PdPt4Ni3 (I4/mmm)

This crystal was modelled from CoPt4Ni3 (I4/mmm) by replacing Co by Pd.

PBEsol: plane-wave DFT (VASP), gave the structure
PET-OMat-S: machine-learned potential, relaxed for itself
TASK: meta-GGA DFT (VASP), at the PBEsol geometry
r2SCAN: meta-GGA DFT (VASP), relaxed for itself

Computing times, on virtual CPUs of a shared Intel Xeon server
Method | k-points | One run
PBEsol (VASP) | 9×9×9 | not given
TASK (VASP) | 9×9×9 | not given
r2SCAN (VASP) | 9×9×9 | not given
PET-OMat-S | n/a | under 1 s on 1 CPU
PBEsol+DMFT (w2dynamics) | 10×10×10 | 19 min on 8 CPUs
One run is the wall time to compute the 8-atom cell from scratch, at fixed geometry with those k-points, plus any analysis of its bands, orbitals and charges, which differs between methods. DMFT's k-points and times are for primitive cells, which can have fewer atoms, and one run covers its bands and all the iterations of its loop.

TASK is a meta-GGA for band gaps, whose exchange depends strongly on the kinetic energy density, with LDA correlation. The density of states is a broadened average over interpolated bands, and can be 20% or more from the value at the Fermi level itself. Bulk PdPt4Ni3 was computed with parallel spins. At its relaxed geometry under PBEsol, one antiparallel start ends about 15 meV per magnetic atom higher, and no other order was tried.

{"space_group": "I4/mmm (No. 139)", "abc_angstrom": [3.808, 3.808, 14.718], "angles": [90, 90, 90], "sites": [["Pd", "2a", 0, 0, 0], ["Ni", "2b", 0, 0, 0.5], ["Ni", "4e", 0, 0, 0.2499], ["Pt", "8g", 0, 0.5, 0.1306]]}

At 0 K, PET-OMat-S finds no imaginary vibration in a supercell of 32 atoms.

Property | PBEsol | PET-OMat-S | TASK | r2SCAN
Formation energy (eV/atom) | −0.068 | −0.079 | n/a | −0.115
Spin moment per atom (μB) | 0.46 | n/a | 0.57 | 0.57
Volume per atom (Å³) | 13.34 | 13.87 | n/a | 13.69
Bulk modulus (GPa) | n/a | 208 | n/a | n/a
Density of states at E_F (states/eV per atom) | 1.50 | n/a | 0.98 | 0.86

It has no band gap in PBEsol, and the states at the Fermi level are mainly Ni d and Pt d. With 12×12×12 k-points in place of 9×9×9, PBEsol gives a spin moment per atom of 0.41 μB. Dynamical mean-field theory (PBEsol+DMFT in w2dynamics; U = 8.5 eV and J = 0.93 eV on Ni d; U = 5.1 eV and J = 0.7 eV on Pd d) describes the paramagnet at 600 K. Such results depend on U and J. The paramagnet is a Fermi liquid. It has a mass enhancement of 1.6 and no large unscreened d moment.